Relaxed structures: Co3Ag2Cu3

The amount of Pt in Co3Ag2Cu3 was varied, by putting it in place of one Cu atom (site 2 of 3) in cells of 32 and 16 atoms. In each cell the atoms and the lattice relaxed.

Co3Ag2Cu3 (P3m1), spin-polarized, relaxed in PBEsol (VASP):
{"group": "P3m1", "cell": {"a": 2.602, "c": 17.006}, "sites": [["Ag", "1a", 0, 0, 0.7369], ["Ag", "1c", "2/3", "1/3", 0.8871], ["Co", "1a", 0, 0, 0.4834], ["Co", "1b", "1/3", "2/3", 0.1381], ["Co", "1c", "2/3", "1/3", 0.3748], ["Cu", "1a", 0, 0, 0.0215], ["Cu", "1a", 0, 0, 0.2558], ["Cu", "1b", "1/3", "2/3", 0.6024]]}

Pt substituting for Cu (site 2 of 3) in Co3Ag2Cu3 (P3m1), 8.33% Pt, spin-polarized, relaxed in r2SCAN (VASP):
{"group": "P3m1", "cell": {"a": 5.269, "c": 17.307}, "sites": [["Ag", "1a", 0, 0, 0.7378], ["Ag", "1b", "1/3", "2/3", 0.8833], ["Ag", "3d", 0.3334, 0.1667, 0.8871], ["Ag", "3d", 0.5001, 0.0002, 0.7349], ["Co", "1a", 0, 0, 0.4846], ["Co", "1b", "1/3", "2/3", 0.3773], ["Co", "1c", "2/3", "1/3", 0.1358], ["Co", "3d", 0.0019, 0.5009, 0.4857], ["Co", "3d", 0.1698, 0.3396, 0.1362], ["Co", "3d", 0.3408, 0.1704, 0.3777], ["Cu", "1a", 0, 0, 0.0205], ["Cu", "1c", "2/3", "1/3", 0.6024], ["Cu", "3d", 0.0001, 0.5001, 0.2569], ["Cu", "3d", 0.0008, 0.5004, 0.019], ["Cu", "3d", 0.1659, 0.3317, 0.6028], ["Pt", "1a", 0, 0, 0.2574]]}

Pt substituting for Cu (site 2 of 3) in Co3Ag2Cu3 (P3m1), 8.33% Pt, spin-polarized, relaxed in PBEsol (VASP):
{"group": "P3m1", "cell": {"a": 5.221, "c": 17.039}, "sites": [["Ag", "1a", 0, 0, 0.7379], ["Ag", "1b", "1/3", "2/3", 0.8849], ["Ag", "3d", 0.3332, 0.1666, 0.8868], ["Ag", "3d", 0.5001, 0.0001, 0.7366], ["Co", "1a", 0, 0, 0.484], ["Co", "1b", "1/3", "2/3", 0.3769], ["Co", "1c", "2/3", "1/3", 0.1356], ["Co", "3d", 0.0016, 0.5008, 0.485], ["Co", "3d", 0.1724, 0.3449, 0.1364], ["Co", "3d", 0.34, 0.17, 0.3766], ["Cu", "1a", 0, 0, 0.0218], ["Cu", "1c", "2/3", "1/3", 0.603], ["Cu", "3d", 0, 0.5, 0.0196], ["Cu", "3d", 0.1662, 0.3325, 0.6032], ["Cu", "3d", 0.5003, 0.0006, 0.2559], ["Pt", "1a", 0, 0, 0.2552]]}

Pt substituting for Cu (site 2 of 3) in Co3Ag2Cu3 (P3m1), 16.7% Pt, spin-polarized, relaxed in r2SCAN (VASP):
16
Lattice="2.6518 0 0 -1.3259 2.2965 0 0 0 34.5303" pbc="T T T"
Cu 0 0 0.238
Co 0 1.531 2.245
Pt 0 0 4.431
Co 1.326 0.765 6.609
Co 0 0 8.47
Cu 0 1.531 10.503
Ag 0 0 12.785
Ag 1.326 0.765 15.357
Cu 0 0 17.639
Co 0 1.531 19.655
Cu 0 0 21.698
Co 1.326 0.765 23.735
Co 0 0 25.594
Cu 0 1.531 27.626
Ag 0 0 29.908
Ag 1.326 0.765 32.484

Pt substituting for Cu (site 2 of 3) in Co3Ag2Cu3 (P3m1), 16.7% Pt, spin-polarized, relaxed in PBEsol (VASP):
16
Lattice="2.6329 0 0 -1.3164 2.2801 0 0 0 33.9812" pbc="T T T"
Cu 0 0 0.237
Co 0 1.52 2.206
Pt 0 0 4.338
Co 1.316 0.76 6.497
Co 0 0 8.338
Cu 0 1.52 10.348
Ag 0 0 12.605
Ag 1.316 0.76 15.128
Cu 0 0 17.384
Co 0 1.52 19.35
Cu 0 0 21.336
Co 1.316 0.76 23.341
Co 0 0 25.171
Cu 0 1.52 27.182
Ag 0 0 29.438
Ag 1.316 0.76 31.961
